Relaxed structures from a DFT study of Al on W's site in WS2 (P63/mmc)

They can include metastable forms and reference structures, such as a clean host or a free molecule. Learned potentials proposed many of the starting structures, and made any amorphous part.

A periodic cell (AlS36W17, charge -1), relaxed in r2SCAN+rVV10:
54
Lattice="9.5115 0 0 4.7557 8.2372 0 0 0 12.4942" pbc="T T T"
S 4.749 0.914 1.548
S 7.958 6.42 1.525
S 11.082 6.405 1.539
S 1.608 0.884 1.59
S 7.904 0.9 1.595
S 3.177 3.67 1.557
S 6.358 3.667 1.562
S 9.498 3.693 1.592
S 4.764 6.432 1.566
W 3.204 1.843 3.114
W 6.28 1.832 3.116
Al 9.514 1.841 3.126
W 4.764 4.586 3.115
W 7.909 4.646 3.115
W 11.119 4.607 3.116
W 6.403 7.269 3.113
W 9.508 7.317 3.116
W 12.636 7.264 3.116
S 1.607 0.882 4.64
S 7.901 0.896 4.642
S 9.498 3.694 4.642
S 4.748 0.914 4.684
S 3.179 3.67 4.672
S 6.357 3.667 4.669
S 4.767 6.431 4.663
S 7.955 6.42 4.704
S 11.083 6.403 4.693
S 3.168 1.829 7.811
S 6.341 1.829 7.811
S 9.51 1.829 7.811
S 4.754 4.576 7.813
S 7.925 4.574 7.812
S 11.095 4.574 7.811
S 6.339 7.322 7.812
S 9.511 7.323 7.813
S 12.68 7.322 7.811
W 1.589 0.919 9.371
W 4.76 0.921 9.371
W 7.931 0.92 9.371
W 3.174 3.664 9.371
W 6.346 3.664 9.372
W 9.516 3.665 9.371
W 4.76 6.412 9.371
W 7.93 6.411 9.371
W 11.103 6.41 9.371
S 3.168 1.829 10.932
S 6.34 1.828 10.932
S 9.51 1.829 10.931
S 4.754 4.575 10.93
S 7.925 4.574 10.93
S 11.095 4.574 10.931
S 6.34 7.322 10.931
S 9.512 7.321 10.93
S 12.68 7.322 10.932

A periodic cell (AlS36W17, charge -1, atomic moments summing to 1.6 μB), relaxed in r2SCAN+rVV10:
54
Lattice="9.5115 0 0 4.7557 8.2372 0 0 0 12.4942" pbc="T T T"
S 4.77 0.901 1.523
S 7.944 6.422 1.527
S 11.089 6.433 1.526
S 1.61 0.898 1.589
S 7.929 0.918 1.597
S 3.144 3.649 1.579
S 6.348 3.667 1.569
S 9.509 3.699 1.588
S 4.763 6.408 1.567
W 3.241 1.789 3.118
W 6.28 1.823 3.118
Al 9.526 1.847 3.122
W 4.744 4.568 3.118
W 7.893 4.644 3.118
W 11.096 4.659 3.118
W 6.377 7.26 3.118
W 9.513 7.326 3.118
W 12.651 7.272 3.119
S 1.611 0.898 4.647
S 7.928 0.915 4.641
S 9.508 3.699 4.65
S 4.771 0.899 4.713
S 3.144 3.649 4.657
S 6.348 3.667 4.667
S 4.763 6.407 4.67
S 7.945 6.421 4.709
S 11.089 6.432 4.71
S 3.168 1.829 7.809
S 6.341 1.829 7.809
S 9.51 1.83 7.808
S 4.753 4.575 7.81
S 7.925 4.574 7.809
S 11.094 4.574 7.809
S 6.339 7.322 7.81
S 9.511 7.323 7.811
S 12.681 7.323 7.808
W 1.589 0.92 9.369
W 4.76 0.921 9.37
W 7.932 0.92 9.369
W 3.174 3.664 9.369
W 6.345 3.664 9.369
W 9.516 3.665 9.369
W 4.759 6.411 9.369
W 7.93 6.41 9.369
W 11.102 6.41 9.368
S 3.168 1.829 10.93
S 6.341 1.828 10.929
S 9.51 1.829 10.929
S 4.754 4.574 10.928
S 7.925 4.574 10.928
S 11.095 4.575 10.929
S 6.339 7.322 10.928
S 9.512 7.321 10.927
S 12.681 7.322 10.929

A periodic cell (AlS36W17, charge +1, atomic moments summing to 1.7 μB), relaxed in r2SCAN+rVV10:
54
Lattice="9.5115 0 0 4.7557 8.2372 0 0 0 12.4942" pbc="T T T"
S 4.763 0.908 1.543
S 7.952 6.421 1.523
S 11.088 6.419 1.538
S 1.615 0.88 1.581
S 7.921 0.908 1.589
S 3.158 3.654 1.57
S 6.356 3.661 1.567
S 9.498 3.706 1.585
S 4.762 6.419 1.564
W 3.214 1.809 3.117
W 6.289 1.822 3.122
Al 9.521 1.845 3.126
W 4.753 4.574 3.117
W 11.099 4.63 3.117
W 7.899 4.652 3.12
W 6.39 7.259 3.115
W 9.513 7.325 3.117
W 12.647 7.276 3.113
S 7.917 0.909 4.65
S 1.612 0.882 4.651
S 4.759 0.908 4.693
S 3.156 3.658 4.664
S 6.355 3.664 4.671
S 9.498 3.714 4.657
S 4.761 6.42 4.668
S 7.949 6.425 4.712
S 11.089 6.421 4.694
S 3.17 1.827 7.815
S 6.339 1.826 7.814
S 9.511 1.828 7.814
S 4.754 4.574 7.816
S 7.926 4.574 7.814
S 11.095 4.573 7.812
S 6.339 7.32 7.815
S 9.51 7.322 7.816
S 12.681 7.321 7.813
W 1.59 0.92 9.37
W 4.761 0.921 9.372
W 7.932 0.92 9.369
W 3.175 3.665 9.37
W 6.347 3.665 9.369
W 9.516 3.666 9.368
W 4.761 6.413 9.371
W 7.931 6.411 9.37
W 11.102 6.411 9.367
S 3.167 1.83 10.927
S 6.34 1.83 10.926
S 9.509 1.831 10.925
S 4.754 4.575 10.924
S 7.924 4.575 10.924
S 11.094 4.576 10.924
S 6.34 7.322 10.925
S 9.511 7.32 10.924
S 12.678 7.322 10.925

A periodic cell (AlS36W17, atomic moments summing to 0.8 μB), relaxed in r2SCAN+rVV10:
54
Lattice="9.5115 0 0 4.7557 8.2372 0 0 0 12.4942" pbc="T T T"
S 4.774 0.906 1.548
S 7.964 6.419 1.514
S 11.097 6.419 1.545
S 1.636 0.871 1.584
S 7.934 0.908 1.597
S 3.164 3.652 1.576
S 6.361 3.666 1.565
S 9.508 3.71 1.588
S 4.777 6.421 1.569
W 3.229 1.804 3.122
W 6.302 1.833 3.12
Al 9.543 1.844 3.119
W 4.759 4.574 3.123
W 11.105 4.633 3.122
W 7.896 4.654 3.121
W 6.412 7.242 3.121
W 9.516 7.317 3.121
W 12.662 7.275 3.121
S 7.936 0.909 4.642
S 1.627 0.875 4.65
S 4.776 0.906 4.695
S 3.162 3.652 4.669
S 6.362 3.665 4.676
S 9.508 3.71 4.655
S 4.775 6.422 4.673
S 7.965 6.416 4.729
S 11.098 6.42 4.697
S 3.169 1.829 7.809
S 6.34 1.829 7.809
S 9.51 1.829 7.809
S 4.752 4.575 7.811
S 7.925 4.574 7.81
S 11.095 4.575 7.808
S 6.339 7.322 7.811
S 9.511 7.324 7.811
S 12.68 7.322 7.809
W 1.589 0.92 9.369
W 4.76 0.922 9.368
W 7.931 0.921 9.368
W 3.173 3.665 9.368
W 6.345 3.665 9.368
W 9.516 3.665 9.367
W 4.759 6.412 9.367
W 7.931 6.411 9.368
W 11.102 6.411 9.367
S 3.168 1.83 10.928
S 6.34 1.83 10.927
S 9.51 1.83 10.926
S 4.753 4.575 10.924
S 7.925 4.574 10.924
S 11.094 4.575 10.926
S 6.339 7.322 10.926
S 9.512 7.322 10.925
S 12.679 7.322 10.926

A periodic cell (AlS36W17, atomic moments summing to 2.5 μB), relaxed in r2SCAN+rVV10:
54
Lattice="9.5115 0 0 4.7557 8.2372 0 0 0 12.4942" pbc="T T T"
S 4.768 0.907 1.534
S 7.944 6.421 1.54
S 11.092 6.426 1.535
S 1.602 0.896 1.581
S 7.933 0.918 1.588
S 3.155 3.653 1.574
S 6.348 3.664 1.57
S 9.504 3.693 1.58
S 4.76 6.41 1.568
W 3.222 1.802 3.119
W 6.289 1.818 3.12
Al 9.524 1.846 3.122
W 4.746 4.568 3.118
W 7.91 4.631 3.119
W 11.097 4.636 3.118
W 6.376 7.28 3.117
W 9.518 7.329 3.118
W 12.648 7.282 3.116
S 1.602 0.896 4.656
S 4.766 0.906 4.703
S 7.931 0.917 4.65
S 3.154 3.655 4.662
S 6.348 3.665 4.667
S 9.504 3.695 4.659
S 4.759 6.409 4.667
S 7.944 6.422 4.695
S 11.093 6.426 4.7
S 3.17 1.828 7.811
S 6.34 1.827 7.811
S 9.511 1.829 7.81
S 4.754 4.574 7.812
S 7.926 4.574 7.811
S 11.094 4.574 7.81
S 6.339 7.32 7.811
S 9.509 7.322 7.813
S 12.682 7.322 7.81
W 1.589 0.919 9.369
W 4.76 0.921 9.37
W 7.932 0.92 9.369
W 3.175 3.665 9.369
W 6.346 3.664 9.368
W 9.516 3.665 9.369
W 4.76 6.412 9.37
W 7.93 6.41 9.369
W 11.102 6.411 9.367
S 3.167 1.829 10.928
S 6.341 1.83 10.928
S 9.51 1.83 10.927
S 4.754 4.575 10.926
S 7.924 4.575 10.926
S 11.095 4.576 10.926
S 6.34 7.322 10.927
S 9.51 7.32 10.925
S 12.679 7.322 10.927

A periodic cell (AlS36W17, charge -3), relaxed in r2SCAN+rVV10:
54
Lattice="9.5115 0 0 4.7557 8.2372 0 0 0 12.4942" pbc="T T T"
S 4.763 0.906 1.511
S 7.938 6.416 1.543
S 11.092 6.421 1.518
S 1.584 0.911 1.585
S 7.929 0.917 1.584
S 3.161 3.656 1.558
S 6.341 3.668 1.553
S 9.508 3.669 1.581
S 4.762 6.4 1.557
W 3.23 1.81 3.11
W 6.272 1.828 3.108
Al 9.512 1.829 3.114
W 4.749 4.57 3.109
W 7.907 4.613 3.107
W 11.107 4.631 3.108
W 6.362 7.282 3.111
W 9.517 7.327 3.11
W 12.651 7.262 3.111
S 1.587 0.908 4.636
S 7.932 0.915 4.633
S 9.508 3.661 4.633
S 4.764 0.906 4.708
S 3.161 3.657 4.66
S 6.342 3.669 4.661
S 4.761 6.398 4.666
S 7.938 6.413 4.676
S 11.092 6.419 4.702
S 3.17 1.829 7.79
S 6.343 1.827 7.789
S 9.511 1.831 7.79
S 4.756 4.575 7.789
S 7.926 4.574 7.792
S 11.096 4.575 7.791
S 6.339 7.321 7.792
S 9.512 7.322 7.792
S 12.682 7.324 7.788
W 1.589 0.917 9.354
W 4.76 0.919 9.355
W 7.93 0.918 9.356
W 3.175 3.663 9.355
W 6.343 3.66 9.355
W 9.515 3.664 9.357
W 4.756 6.409 9.356
W 7.929 6.409 9.356
W 11.102 6.41 9.355
S 3.169 1.828 10.921
S 6.343 1.827 10.924
S 9.513 1.829 10.921
S 4.756 4.575 10.922
S 7.924 4.574 10.919
S 11.097 4.575 10.921
S 6.339 7.322 10.92
S 9.513 7.321 10.919
S 12.682 7.323 10.922

A periodic cell (AlS36W17, charge -2, atomic moments summing to 0.8 μB), relaxed in r2SCAN+rVV10:
54
Lattice="9.5115 0 0 4.7557 8.2372 0 0 0 12.4942" pbc="T T T"
S 4.755 0.912 1.534
S 7.952 6.42 1.538
S 11.087 6.411 1.535
S 1.596 0.898 1.592
S 7.917 0.91 1.598
S 3.172 3.666 1.564
S 6.352 3.67 1.566
S 9.503 3.682 1.592
S 4.765 6.419 1.57
W 3.217 1.83 3.117
W 6.275 1.83 3.118
Al 9.522 1.845 3.123
W 4.756 4.578 3.117
W 7.909 4.634 3.117
W 11.116 4.618 3.118
W 6.389 7.277 3.117
W 9.511 7.322 3.118
W 12.64 7.266 3.118
S 1.598 0.896 4.643
S 7.916 0.907 4.639
S 9.503 3.681 4.646
S 4.755 0.911 4.701
S 3.172 3.666 4.671
S 6.352 3.67 4.667
S 4.766 6.419 4.666
S 7.951 6.42 4.697
S 11.087 6.41 4.7
S 3.168 1.829 7.808
S 6.341 1.828 7.807
S 9.51 1.83 7.807
S 4.754 4.576 7.809
S 7.926 4.574 7.808
S 11.094 4.574 7.807
S 6.339 7.322 7.808
S 9.511 7.323 7.81
S 12.68 7.323 7.806
W 1.589 0.919 9.369
W 4.76 0.921 9.37
W 7.931 0.919 9.369
W 3.174 3.664 9.37
W 6.345 3.663 9.37
W 9.516 3.665 9.37
W 4.759 6.411 9.37
W 7.93 6.41 9.37
W 11.102 6.41 9.369
S 3.168 1.828 10.932
S 6.342 1.828 10.933
S 9.511 1.829 10.932
S 4.755 4.575 10.931
S 7.925 4.574 10.93
S 11.095 4.574 10.931
S 6.339 7.322 10.931
S 9.512 7.321 10.93
S 12.681 7.323 10.932

A periodic cell (AlS76W37, charge -1), relaxed in r2SCAN+rVV10:
114
Lattice="-11.0967 -8.2372 0 -12.6819 5.4914 0 -6.341 0 -12.4942" pbc="T T T"
S -15.821 -7.338 -10.9
S -23.757 -4.579 -10.939
S -20.591 -4.578 -10.93
S -14.277 -4.581 -10.932
S -17.437 -4.536 -10.9
S -25.33 -1.841 -10.943
S -22.178 -1.827 -10.939
S -19.022 -1.789 -10.943
S -15.849 -1.796 -10.943
S -12.693 -1.838 -10.939
S -9.538 -1.846 -10.941
S -23.783 0.911 -10.939
S -20.608 0.932 -10.939
S -17.436 0.938 -10.94
S -14.263 0.918 -10.942
S -11.12 0.904 -10.942
S -7.953 0.901 -10.898
S -15.819 3.648 -10.945
S -19.021 3.681 -10.93
Al -17.431 -6.395 -9.37
W -14.21 -6.418 -9.377
W -25.34 -3.668 -9.377
W -22.177 -3.66 -9.377
W -12.692 -3.669 -9.377
W -19.035 -3.597 -9.377
W -15.835 -3.604 -9.377
W -7.964 -0.952 -9.376
W -23.764 -0.919 -9.377
W -20.604 -0.894 -9.377
W -17.436 -0.887 -9.377
W -14.267 -0.906 -9.376
W -11.114 -0.923 -9.376
W -22.204 1.827 -9.377
W -19.022 1.849 -9.377
W -15.84 1.832 -9.377
W -12.684 1.827 -9.376
W -9.561 1.821 -9.376
W -17.391 4.537 -9.377
S -15.82 -7.338 -7.853
S -17.437 -4.535 -7.851
S -7.954 0.899 -7.852
S -20.591 -4.577 -7.823
S -14.276 -4.582 -7.822
S -11.101 -4.581 -7.815
S -25.33 -1.841 -7.811
S -22.179 -1.826 -7.815
S -19.022 -1.788 -7.81
S -15.849 -1.796 -7.81
S -12.693 -1.838 -7.814
S -9.538 -1.847 -7.812
S -20.608 0.932 -7.814
S -17.436 0.938 -7.813
S -14.264 0.918 -7.811
S -11.121 0.904 -7.81
S -15.819 3.648 -7.809
S -19.02 3.68 -7.823
S -12.661 3.658 -7.814
S -17.437 -6.406 -4.689
S -14.266 -6.407 -4.688
S -11.096 -6.406 -4.685
S -22.192 -3.66 -4.686
S -19.022 -3.66 -4.689
S -15.852 -3.661 -4.689
S -12.681 -3.661 -4.686
S -9.511 -3.661 -4.686
S -20.608 -0.915 -4.686
S -17.437 -0.915 -4.688
S -14.266 -0.915 -4.687
S -11.095 -0.915 -4.687
S -7.926 -0.914 -4.689
S -4.755 -0.914 -4.689
S -19.023 1.832 -4.687
S -15.852 1.831 -4.687
S -12.681 1.832 -4.686
S -9.511 1.831 -4.689
S -14.267 4.577 -4.687
W -12.682 -7.321 -3.125
W -20.607 -4.576 -3.126
W -17.437 -4.576 -3.127
W -14.266 -4.576 -3.126
W -11.096 -4.576 -3.124
W -7.926 -4.576 -3.125
W -22.193 -1.83 -3.124
W -19.023 -1.83 -3.126
W -15.852 -1.83 -3.127
W -12.681 -1.83 -3.126
W -9.51 -1.83 -3.126
W -6.34 -1.829 -3.126
W -17.437 0.916 -3.127
W -14.267 0.916 -3.126
W -11.095 0.916 -3.126
W -7.925 0.916 -3.128
W -4.755 0.916 -3.127
W -15.852 3.662 -3.126
W -12.681 3.662 -3.125
S -14.267 -6.407 -1.563
S -11.096 -6.406 -1.563
S -22.192 -3.66 -1.563
S -19.023 -3.66 -1.565
S -15.852 -3.661 -1.565
S -12.681 -3.661 -1.563
S -9.511 -3.66 -1.563
S -6.341 -3.66 -1.565
S -20.608 -0.916 -1.563
S -17.437 -0.915 -1.566
S -14.267 -0.915 -1.565
S -11.096 -0.915 -1.564
S -7.925 -0.914 -1.566
S -4.755 -0.914 -1.565
S -15.852 1.831 -1.565
S -12.682 1.832 -1.564
S -9.511 1.831 -1.565
S -6.34 1.831 -1.566
S -14.267 4.577 -1.563

A periodic cell (AlS76W37, atomic moments summing to 0.8 μB), relaxed in r2SCAN+rVV10:
114
Lattice="-11.0967 -8.2372 0 -12.6819 5.4914 0 -6.341 0 -12.4942" pbc="T T T"
S -15.809 -7.345 -10.898
S -23.749 -4.581 -10.931
S -20.587 -4.579 -10.93
S -14.271 -4.589 -10.923
S -17.422 -4.549 -10.897
S -9.535 -1.856 -10.942
S -25.32 -1.849 -10.936
S -22.172 -1.828 -10.933
S -19.015 -1.799 -10.935
S -15.84 -1.797 -10.938
S -12.682 -1.841 -10.934
S -23.777 0.909 -10.932
S -20.599 0.926 -10.934
S -17.43 0.932 -10.934
S -14.252 0.914 -10.934
S -11.105 0.902 -10.936
S -7.937 0.891 -10.9
S -15.807 3.636 -10.947
S -19.011 3.684 -10.914
Al -17.427 -6.41 -9.37
W -14.187 -6.422 -9.37
W -25.338 -3.675 -9.37
W -22.163 -3.662 -9.371
W -12.688 -3.67 -9.37
W -19.021 -3.614 -9.37
W -15.842 -3.602 -9.37
W -7.984 -0.953 -9.371
W -23.756 -0.921 -9.371
W -20.598 -0.898 -9.371
W -17.426 -0.893 -9.37
W -14.255 -0.911 -9.37
W -11.102 -0.928 -9.371
W -22.193 1.82 -9.371
W -19.015 1.844 -9.37
W -15.835 1.826 -9.37
W -12.671 1.825 -9.371
W -9.554 1.834 -9.371
W -17.356 4.53 -9.371
S -15.81 -7.344 -7.843
S -20.587 -4.579 -7.811
S -14.27 -4.589 -7.817
S -11.095 -4.583 -7.809
S -17.422 -4.548 -7.842
S -9.535 -1.856 -7.799
S -25.32 -1.849 -7.805
S -22.172 -1.828 -7.808
S -19.015 -1.799 -7.806
S -15.839 -1.796 -7.802
S -12.682 -1.84 -7.807
S -20.599 0.926 -7.807
S -17.43 0.932 -7.807
S -14.252 0.914 -7.807
S -11.105 0.901 -7.805
S -7.938 0.891 -7.841
S -15.807 3.636 -7.794
S -19.012 3.684 -7.827
S -12.653 3.656 -7.81
S -17.437 -6.406 -4.686
S -14.266 -6.406 -4.685
S -11.097 -6.406 -4.684
S -22.192 -3.66 -4.684
S -19.021 -3.66 -4.686
S -15.852 -3.661 -4.685
S -12.682 -3.661 -4.684
S -9.511 -3.661 -4.684
S -20.608 -0.915 -4.684
S -17.437 -0.916 -4.685
S -14.266 -0.915 -4.684
S -11.095 -0.914 -4.684
S -7.926 -0.914 -4.685
S -4.754 -0.914 -4.685
S -19.023 1.832 -4.684
S -15.852 1.831 -4.684
S -12.68 1.831 -4.684
S -9.51 1.831 -4.685
S -14.267 4.578 -4.684
W -12.682 -7.321 -3.123
W -20.607 -4.576 -3.124
W -17.437 -4.575 -3.124
W -14.266 -4.576 -3.124
W -11.096 -4.576 -3.123
W -7.926 -4.576 -3.123
W -22.193 -1.83 -3.123
W -19.023 -1.83 -3.124
W -15.852 -1.83 -3.124
W -12.681 -1.83 -3.123
W -9.51 -1.83 -3.123
W -6.34 -1.829 -3.123
W -17.437 0.916 -3.124
W -14.266 0.916 -3.124
W -11.095 0.916 -3.123
W -7.925 0.916 -3.124
W -4.754 0.916 -3.125
W -15.851 3.662 -3.123
W -12.681 3.662 -3.123
S -14.266 -6.406 -1.562
S -11.096 -6.406 -1.562
S -22.192 -3.66 -1.562
S -19.022 -3.66 -1.563
S -15.851 -3.661 -1.563
S -12.681 -3.66 -1.562
S -9.512 -3.66 -1.561
S -6.341 -3.661 -1.563
S -20.608 -0.915 -1.562
S -17.438 -0.915 -1.563
S -14.267 -0.915 -1.563
S -11.096 -0.915 -1.562
S -7.925 -0.914 -1.563
S -4.754 -0.914 -1.563
S -15.852 1.831 -1.563
S -12.681 1.832 -1.563
S -9.51 1.831 -1.563
S -6.34 1.831 -1.564
S -14.266 4.578 -1.562

A periodic cell (AlS76W37, charge -3), relaxed in r2SCAN+rVV10:
114
Lattice="-11.0967 -8.2372 0 -12.6819 5.4914 0 -6.341 0 -12.4942" pbc="T T T"
S -15.851 -7.325 -10.889
S -23.772 -4.584 -10.928
S -20.608 -4.577 -10.924
S -17.439 -4.572 -10.892
S -14.27 -4.579 -10.924
S -25.344 -1.845 -10.943
S -22.186 -1.831 -10.931
S -19.024 -1.807 -10.943
S -15.857 -1.808 -10.944
S -12.694 -1.836 -10.928
S -9.536 -1.845 -10.942
S -23.785 0.905 -10.931
S -20.615 0.921 -10.931
S -17.437 0.925 -10.929
S -14.269 0.914 -10.935
S -11.117 0.901 -10.943
S -7.932 0.911 -10.889
S -19.025 3.66 -10.923
S -15.835 3.651 -10.944
Al -17.442 -6.409 -9.367
W -14.206 -6.408 -9.37
W -25.357 -3.669 -9.37
W -22.189 -3.664 -9.37
W -12.688 -3.669 -9.371
W -19.055 -3.609 -9.371
W -15.824 -3.608 -9.371
W -7.96 -0.972 -9.37
W -23.774 -0.932 -9.371
W -20.602 -0.905 -9.371
W -17.44 -0.904 -9.37
W -14.282 -0.907 -9.37
W -11.108 -0.922 -9.37
W -22.211 1.829 -9.37
W -19.028 1.835 -9.37
W -15.841 1.836 -9.37
W -12.686 1.814 -9.37
W -9.576 1.831 -9.37
W -17.41 4.523 -9.37
S -17.439 -4.573 -7.851
S -7.932 0.911 -7.851
S -15.849 -7.326 -7.849
S -20.608 -4.576 -7.817
S -14.27 -4.579 -7.817
S -11.103 -4.587 -7.811
S -25.343 -1.845 -7.798
S -22.185 -1.831 -7.81
S -19.024 -1.807 -7.798
S -15.857 -1.809 -7.797
S -12.694 -1.836 -7.813
S -9.536 -1.845 -7.798
S -20.615 0.921 -7.81
S -17.437 0.925 -7.812
S -14.269 0.914 -7.806
S -11.117 0.901 -7.798
S -19.025 3.66 -7.817
S -15.834 3.65 -7.796
S -12.676 3.653 -7.812
S -17.436 -6.406 -4.691
S -14.266 -6.406 -4.687
S -11.096 -6.406 -4.683
S -22.194 -3.659 -4.684
S -19.023 -3.661 -4.689
S -15.852 -3.662 -4.689
S -12.68 -3.661 -4.684
S -9.511 -3.662 -4.683
S -20.609 -0.915 -4.684
S -17.438 -0.915 -4.686
S -14.266 -0.916 -4.685
S -11.096 -0.916 -4.686
S -7.925 -0.914 -4.689
S -4.754 -0.913 -4.688
S -19.023 1.83 -4.686
S -15.852 1.831 -4.685
S -12.681 1.832 -4.685
S -9.51 1.832 -4.689
S -14.266 4.578 -4.684
W -12.682 -7.32 -3.121
W -20.608 -4.575 -3.124
W -17.437 -4.576 -3.127
W -14.266 -4.576 -3.124
W -11.096 -4.576 -3.12
W -7.926 -4.576 -3.122
W -22.194 -1.829 -3.12
W -19.023 -1.83 -3.124
W -15.852 -1.831 -3.125
W -12.68 -1.831 -3.122
W -9.51 -1.83 -3.123
W -6.34 -1.829 -3.125
W -17.437 0.916 -3.123
W -14.266 0.916 -3.123
W -11.095 0.916 -3.125
W -7.925 0.916 -3.127
W -4.754 0.917 -3.126
W -15.852 3.663 -3.123
W -12.681 3.663 -3.122
S -14.267 -6.406 -1.56
S -11.097 -6.406 -1.556
S -22.193 -3.66 -1.558
S -19.022 -3.661 -1.563
S -15.853 -3.661 -1.563
S -12.682 -3.662 -1.558
S -9.511 -3.661 -1.558
S -6.34 -3.659 -1.561
S -20.608 -0.916 -1.558
S -17.437 -0.916 -1.562
S -14.267 -0.916 -1.562
S -11.095 -0.914 -1.561
S -7.924 -0.914 -1.564
S -4.755 -0.913 -1.562
S -15.852 1.831 -1.562
S -12.681 1.83 -1.561
S -9.51 1.831 -1.564
S -6.34 1.832 -1.564
S -14.267 4.578 -1.558

A periodic cell (AlS76W37, charge -2, atomic moments summing to 0.8 μB), relaxed in r2SCAN+rVV10:
114
Lattice="-11.0967 -8.2372 0 -12.6819 5.4914 0 -6.341 0 -12.4942" pbc="T T T"
S -15.835 -7.33 -10.895
S -23.763 -4.581 -10.934
S -20.598 -4.577 -10.928
S -17.438 -4.551 -10.896
S -14.271 -4.579 -10.929
S -25.336 -1.841 -10.943
S -22.18 -1.828 -10.935
S -19.022 -1.796 -10.943
S -15.851 -1.802 -10.943
S -12.692 -1.836 -10.933
S -9.535 -1.845 -10.942
S -23.782 0.909 -10.935
S -20.61 0.927 -10.935
S -17.435 0.932 -10.935
S -14.265 0.917 -10.939
S -11.118 0.903 -10.943
S -7.943 0.907 -10.893
S -19.021 3.671 -10.927
S -15.825 3.65 -10.944
Al -17.429 -6.397 -9.371
W -14.208 -6.411 -9.374
W -25.347 -3.667 -9.374
W -22.182 -3.66 -9.374
W -12.688 -3.668 -9.374
W -19.044 -3.601 -9.374
W -15.828 -3.607 -9.374
W -7.959 -0.96 -9.373
W -23.767 -0.923 -9.374
W -20.602 -0.899 -9.374
W -17.436 -0.895 -9.374
W -14.272 -0.906 -9.373
W -11.11 -0.921 -9.373
W -22.206 1.829 -9.374
W -19.023 1.842 -9.374
W -15.839 1.834 -9.374
W -12.684 1.822 -9.373
W -9.567 1.827 -9.373
W -17.399 4.531 -9.374
S -15.834 -7.33 -7.851
S -17.438 -4.551 -7.85
S -7.943 0.906 -7.852
S -20.598 -4.576 -7.819
S -14.271 -4.579 -7.819
S -11.1 -4.583 -7.813
S -25.336 -1.841 -7.805
S -22.181 -1.828 -7.813
S -19.022 -1.796 -7.804
S -15.851 -1.802 -7.804
S -12.692 -1.836 -7.814
S -9.535 -1.845 -7.805
S -20.61 0.928 -7.812
S -17.435 0.932 -7.813
S -14.265 0.917 -7.808
S -11.118 0.903 -7.804
S -19.021 3.671 -7.82
S -15.825 3.65 -7.803
S -12.667 3.657 -7.813
S -17.437 -6.406 -4.69
S -14.266 -6.406 -4.688
S -11.096 -6.406 -4.684
S -22.193 -3.66 -4.685
S -19.022 -3.66 -4.689
S -15.852 -3.661 -4.689
S -12.681 -3.661 -4.685
S -9.511 -3.662 -4.685
S -20.609 -0.915 -4.685
S -17.438 -0.915 -4.687
S -14.266 -0.915 -4.686
S -11.095 -0.915 -4.687
S -7.926 -0.914 -4.689
S -4.755 -0.914 -4.689
S -19.023 1.831 -4.687
S -15.852 1.831 -4.686
S -12.681 1.832 -4.686
S -9.51 1.831 -4.689
S -14.267 4.578 -4.686
W -12.682 -7.321 -3.123
W -20.607 -4.575 -3.125
W -17.437 -4.576 -3.127
W -14.266 -4.576 -3.125
W -11.096 -4.576 -3.122
W -7.926 -4.576 -3.123
W -22.193 -1.83 -3.122
W -19.023 -1.83 -3.125
W -15.852 -1.831 -3.126
W -12.681 -1.831 -3.124
W -9.51 -1.83 -3.125
W -6.34 -1.829 -3.126
W -17.437 0.916 -3.125
W -14.266 0.916 -3.125
W -11.095 0.916 -3.126
W -7.925 0.916 -3.128
W -4.755 0.917 -3.126
W -15.852 3.662 -3.125
W -12.681 3.663 -3.123
S -14.267 -6.406 -1.561
S -11.097 -6.406 -1.559
S -22.192 -3.66 -1.561
S -19.022 -3.661 -1.564
S -15.852 -3.661 -1.564
S -12.681 -3.661 -1.561
S -9.511 -3.661 -1.56
S -6.34 -3.66 -1.563
S -20.608 -0.915 -1.561
S -17.437 -0.915 -1.564
S -14.267 -0.915 -1.564
S -11.095 -0.915 -1.563
S -7.925 -0.914 -1.565
S -4.755 -0.914 -1.564
S -15.852 1.831 -1.564
S -12.681 1.831 -1.563
S -9.51 1.831 -1.564
S -6.34 1.831 -1.565
S -14.267 4.578 -1.561

A periodic cell (AlS36W17, charge +1, net moment 2 μB), relaxed in HSE06:
54
Lattice="9.5115 0 0 4.7557 8.2372 0 0 0 12.4942" pbc="T T T"
S 7.951 6.422 1.531
S 11.085 6.417 1.546
S 1.611 0.883 1.595
S 4.758 0.906 1.551
S 7.917 0.907 1.602
S 3.159 3.655 1.582
S 6.358 3.656 1.583
S 9.498 3.702 1.599
S 4.759 6.424 1.58
W 3.217 1.806 3.118
W 6.283 1.809 3.122
Al 9.519 1.841 3.125
W 4.757 4.577 3.118
W 11.099 4.633 3.118
W 7.906 4.659 3.12
W 6.401 7.262 3.116
W 9.513 7.325 3.118
W 12.632 7.278 3.114
S 1.609 0.885 4.638
S 7.914 0.907 4.638
S 9.499 3.709 4.644
S 4.756 0.906 4.687
S 3.158 3.658 4.654
S 6.358 3.658 4.655
S 4.758 6.424 4.653
S 7.95 6.425 4.705
S 11.086 6.418 4.688
S 3.171 1.829 7.823
S 6.34 1.828 7.823
S 9.512 1.829 7.822
S 4.755 4.575 7.824
S 7.927 4.575 7.822
S 11.096 4.574 7.821
S 6.341 7.321 7.824
S 9.511 7.324 7.823
S 12.683 7.322 7.822
W 1.59 0.92 9.37
W 4.761 0.921 9.371
W 7.932 0.92 9.369
W 3.174 3.665 9.369
W 6.347 3.665 9.368
W 9.516 3.665 9.368
W 4.761 6.412 9.37
W 7.931 6.411 9.369
W 11.102 6.411 9.367
S 3.168 1.831 10.917
S 6.342 1.831 10.916
S 9.511 1.831 10.915
S 4.755 4.576 10.914
S 7.926 4.576 10.914
S 11.095 4.577 10.914
S 6.341 7.323 10.915
S 9.512 7.321 10.914
S 12.68 7.323 10.915
